Relaxed structures: Ga3AlAs4

In strained Ga3AlAs4, one Ga atom in 12 (site 1 of 2) was replaced by Si or Ge. All runs used one cell of 32 atoms, in which the atoms and the lattice normal to the strained plane relaxed.

Si substituting for Ga (site 1 of 2) in Ga3AlAs4 (P-4m2), under +1% of biaxial strain in the (001) plane, 1 in 12, relaxed in PBEsol (doubtful):
32
Lattice="0 8.132 0 -8.132 0 0 4.066 4.066 11.1125" pbc="T T T"
As 0 2.064 1.345
As 0 6.068 1.345
As -4.066 2.048 1.415
As -4.066 6.084 1.415
Ga 0 8.132 2.718
Ga -4.066 4.066 2.842
Ga 0 4.066 2.778
Ga -4.066 8.132 2.785
As -6.116 8.132 4.145
As -2.016 8.132 4.145
As -6.129 4.066 4.207
As -2.003 4.066 4.207
Ga -2.03 6.126 5.563
Ga 2.03 6.126 5.563
Ga -2.03 10.138 5.563
Ga 2.03 10.138 5.563
As -4.066 6.098 6.939
As -4.066 10.166 6.939
As 0 6.132 6.992
As 0 10.132 6.992
Ga -4.066 4.066 8.334
Ga -4.066 8.132 8.31
Si 0 8.132 8.324
Ga 0 4.066 8.356
As -2.034 4.066 9.733
As 2.034 4.066 9.733
As -1.99 8.132 9.677
As 1.99 8.132 9.677
Al -2.004 6.1 11.106
Al 2.004 6.1 11.106
Al -2.004 10.164 11.106
Al 2.004 10.164 11.106

Ge substituting for Ga (site 1 of 2) in Ga3AlAs4 (P-4m2), under +1% of biaxial strain in the (001) plane, 1 in 12, relaxed in PBEsol (doubtful):
32
Lattice="0 8.132 0 -8.132 0 0 4.066 4.066 11.192" pbc="T T T"
Al -6.096 2.023 0.008
Al -2.036 2.023 0.008
Al -6.096 6.109 0.008
Al -2.036 6.109 0.008
As -4.066 2.031 1.4
As 0 2.036 1.397
As -4.066 6.101 1.4
As 0 6.096 1.397
Ga -4.066 4.066 2.798
Ga 0 4.066 2.799
Ga -4.066 8.132 2.808
Ga 0 8.132 2.797
As -6.1 4.066 4.192
As -2.032 4.066 4.192
As -6.103 8.132 4.201
As -2.029 8.132 4.201
Ga -6.09 2.035 5.588
Ga -2.042 2.035 5.588
Ga -6.09 6.097 5.588
Ga -2.042 6.097 5.588
As -4.066 6.093 6.992
As 0 6.05 6.984
As -4.066 10.171 6.992
As 0 10.214 6.984
Ga -4.066 4.066 8.393
Ga 0 4.066 8.417
Ga -4.066 8.132 8.371
Ge 0 8.132 8.378
As -2.038 4.066 9.797
As 2.038 4.066 9.797
As -2.064 8.132 9.809
As 2.064 8.132 9.809
